Relaxed structures: SiO2

In SiO2, one O atom in 40 (site 8 of 8) was replaced by S or Se. All runs used one cell of 60 atoms, in which the atoms and the lattice relaxed.

Se substituting for O (site 8 of 8) in SiO2 (P1), 1 in 40, relaxed in PBEsol:
60
Lattice="-7.5941 3.3954 6.6704 -8.7157 3.5762 -5.6109 -8.2152 -6.875 0.3707" pbc="T T T"
O -11.733 0.549 -5.14
Si -11.267 2.011 -4.562
O -15.739 -3.725 -4.41
Si -12.381 -0.58 -4.141
O -13.791 0.01 -3.612
O -8.823 -0.044 -3.23
O -5.757 1.838 -3.23
O -10.74 1.768 -3.026
O -11.339 -0.8 -2.897
O -16.088 -0.618 -2.529
Si -10.209 0.311 -2.485
Si -14.865 0.467 -2.478
O -4.641 0.448 -1.236
O -9.968 0.359 -0.897
Se -13.641 0.683 -0.627
O -19.323 0.119 -0.364
O -1.345 -0.995 0.137
O -6.34 -0.965 0.2
Si -5.086 0.071 0.279
Si -8.361 -6.785 0.445
Si -10.109 0.113 0.693
O -8.11 -2.914 0.855
O -11.261 -0.992 0.957
O -16.037 -0.94 0.992
O -3.805 -0.543 1.057
O -5.579 1.395 1.069
O -9.573 3.926 1.137
O -8.843 -5.432 1.184
Si -7.487 -1.448 1.244
Si -19.749 0 1.194
Si -14.819 0.122 1.207
O -20.977 -1.061 1.298
O -8.679 -0.357 1.299
O -13.005 -2.941 1.368
O -10.541 1.482 1.439
O -14.644 3.961 1.54
O -20.247 1.436 1.749
O -15.458 1.431 1.931
Si -13.972 5.407 1.931
Si -8.556 -4.05 1.953
Si -17.204 -1.496 1.989
Si -12.41 -1.534 1.958
O -18.441 -0.448 2.048
O -13.625 -0.469 2.157
Si -10.174 2.84 2.216
Si -13.476 -4.18 2.334
Si -15.114 2.839 2.647
O -9.895 -3.584 2.708
O -6.776 -1.644 2.711
O -11.498 3.439 2.912
O -14.792 -3.735 3.145
O -12.274 -4.469 3.405
O -11.755 -1.871 3.422
O -9.057 2.606 3.387
O -16.54 -1.737 3.47
Si -11.121 -3.356 3.726
O -13.887 2.654 3.707
Si -12.725 3.786 3.901
Si -16.048 -3.214 4.004
O -15.631 -3.107 5.555
